Relaxed structures: Rh3Ge2

In Rh3Ge2, every Rh atom was replaced by Ru, Pd or Pt. Each began in the structure of Rh3Ge2, and the atoms and the lattice relaxed within its symmetry.

Rh3Ge2 (P-3m1), relaxed in optB88-vdW (VASP):
{"group": "P-3m1", "cell": {"a": 4.111, "c": 5.326}, "sites": [["Ge", "2d", "1/3", "2/3", 0.7902], ["Rh", "1a", 0, 0, 0], ["Rh", "2d", "1/3", "2/3", 0.3243]]}

Rh3Ge2 (P-3m1), relaxed in GAM (VASP):
{"group": "P-3m1", "cell": {"a": 4.146, "c": 5.134}, "sites": [["Ge", "2d", "1/3", "2/3", 0.8135], ["Rh", "1a", 0, 0, 0], ["Rh", "2d", "1/3", "2/3", 0.3254]]}

Ru3Ge2 (P-3m1), relaxed in optB88-vdW (VASP):
{"group": "P-3m1", "cell": {"a": 4.141, "c": 5.242}, "sites": [["Ge", "2d", "1/3", "2/3", 0.7961], ["Ru", "1a", 0, 0, 0], ["Ru", "2d", "1/3", "2/3", 0.3218]]}

Ru3Ge2 (P-3m1), relaxed in GAM (VASP):
{"group": "P-3m1", "cell": {"a": 4.13, "c": 5.116}, "sites": [["Ge", "2d", "1/3", "2/3", 0.8202], ["Ru", "1a", 0, 0, 0], ["Ru", "2d", "1/3", "2/3", 0.3312]]}

Ru3Ge2 (P-3m1), relaxed in r2SCAN (our DFT code):
{"group": "P-3m1", "cell": {"a": 4.095, "c": 5.173}, "sites": [["Ge", "2d", "1/3", "2/3", 0.7992], ["Ru", "1a", 0, 0, 0], ["Ru", "2d", "1/3", "2/3", 0.3228]]}

Ru3Ge2 (P-3m1), relaxed in HSE06 (our DFT code):
{"group": "P-3m1", "cell": {"a": 4.061, "c": 5.178}, "sites": [["Ge", "2d", "1/3", "2/3", 0.8016], ["Ru", "1a", 0, 0, 0], ["Ru", "2d", "1/3", "2/3", 0.3263]]}

Pd3Ge2 (P-3m1), unstable to distortion according to a learned potential, relaxed in optB88-vdW (VASP):
{"group": "P-3m1", "cell": {"a": 4.222, "c": 5.503}, "sites": [["Ge", "2d", "1/3", "2/3", 0.7929], ["Pd", "1a", 0, 0, 0], ["Pd", "2d", "1/3", "2/3", 0.3298]]}

Pd3Ge2 (P-3m1), unstable to distortion according to a learned potential, relaxed in GAM (VASP):
{"group": "P-3m1", "cell": {"a": 4.307, "c": 5.291}, "sites": [["Ge", "2d", "1/3", "2/3", 0.8229], ["Pd", "1a", 0, 0, 0], ["Pd", "2d", "1/3", "2/3", 0.3306]]}

Pd3Ge2 (P-3m1), unstable to distortion according to a learned potential, relaxed in r2SCAN (our DFT code):
{"group": "P-3m1", "cell": {"a": 4.192, "c": 5.371}, "sites": [["Ge", "2d", "1/3", "2/3", 0.7941], ["Pd", "1a", 0, 0, 0], ["Pd", "2d", "1/3", "2/3", 0.3237]]}

Pd3Ge2 (P-3m1), unstable to distortion according to a learned potential, relaxed in HSE06 (our DFT code):
{"group": "P-3m1", "cell": {"a": 4.215, "c": 5.276}, "sites": [["Ge", "2d", "1/3", "2/3", 0.7995], ["Pd", "1a", 0, 0, 0], ["Pd", "2d", "1/3", "2/3", 0.3195]]}

Pt3Ge2 (P-3m1), unstable to distortion according to a learned potential, relaxed in PBEsol (our DFT code):
{"group": "P-3m1", "cell": {"a": 4.209, "c": 5.472}, "sites": [["Ge", "2d", "1/3", "2/3", 0.6996], ["Pt", "1a", 0, 0, 0], ["Pt", "2d", "1/3", "2/3", 0.2361]]}

Pt3Ge2 (P-3m1), unstable to distortion according to a learned potential, relaxed in optB88-vdW (VASP):
{"group": "P-3m1", "cell": {"a": 4.249, "c": 5.686}, "sites": [["Ge", "2d", "1/3", "2/3", 0.69], ["Pt", "1a", 0, 0, 0], ["Pt", "2d", "1/3", "2/3", 0.2352]]}

Pt3Ge2 (P-3m1), unstable to distortion according to a learned potential, relaxed in GAM (VASP):
{"group": "P-3m1", "cell": {"a": 4.346, "c": 5.414}, "sites": [["Ge", "2d", "1/3", "2/3", 0.7421], ["Pt", "1a", 0, 0, 0], ["Pt", "2d", "1/3", "2/3", 0.2397]]}

Pt3Ge2 (P-3m1), unstable to distortion according to a learned potential, relaxed in r2SCAN (our DFT code):
{"group": "P-3m1", "cell": {"a": 4.207, "c": 5.562}, "sites": [["Ge", "2d", "1/3", "2/3", 0.6956], ["Pt", "1a", 0, 0, 0], ["Pt", "2d", "1/3", "2/3", 0.2392]]}

Pt3Ge2 (P-3m1), unstable to distortion according to a learned potential, relaxed in HSE06 (our DFT code):
{"group": "P-3m1", "cell": {"a": 4.203, "c": 5.525}, "sites": [["Ge", "2d", "1/3", "2/3", 0.6983], ["Pt", "1a", 0, 0, 0], ["Pt", "2d", "1/3", "2/3", 0.2369]]}

Pt3Ge2 (P-3m1), held on the lattice of Rh3Ge2, relaxed in PBEsol (our DFT code):
{"group": "P-3m1", "cell": {"a": 4.063, "c": 5.173}, "sites": [["Ge", "2d", "1/3", "2/3", 0.8], ["Pt", "1a", 0, 0, 0], ["Pt", "2d", "1/3", "2/3", 0.3307]]}

Pt3Ge2 (P-3m1), held on the lattice of Rh3Ge2, relaxed in optB88-vdW (VASP):
{"group": "P-3m1", "cell": {"a": 4.111, "c": 5.326}, "sites": [["Ge", "2d", "1/3", "2/3", 0.7947], ["Pt", "1a", 0, 0, 0], ["Pt", "2d", "1/3", "2/3", 0.332]]}

Pt3Ge2 (P-3m1), held on the lattice of Rh3Ge2, relaxed in GAM (VASP):
{"group": "P-3m1", "cell": {"a": 4.146, "c": 5.134}, "sites": [["Ge", "2d", "1/3", "2/3", 0.8177], ["Pt", "1a", 0, 0, 0], ["Pt", "2d", "1/3", "2/3", 0.3338]]}

Pt3Ge2 (P-3m1), held on the lattice of Rh3Ge2, relaxed in r2SCAN (our DFT code):
{"group": "P-3m1", "cell": {"a": 4.072, "c": 5.216}, "sites": [["Ge", "2d", "1/3", "2/3", 0.7957], ["Pt", "1a", 0, 0, 0], ["Pt", "2d", "1/3", "2/3", 0.3292]]}

Pt3Ge2 (P-3m1), held on the lattice of Rh3Ge2, relaxed in HSE06 (our DFT code):
{"group": "P-3m1", "cell": {"a": 4.063, "c": 5.166}, "sites": [["Ge", "2d", "1/3", "2/3", 0.7981], ["Pt", "1a", 0, 0, 0], ["Pt", "2d", "1/3", "2/3", 0.3273]]}
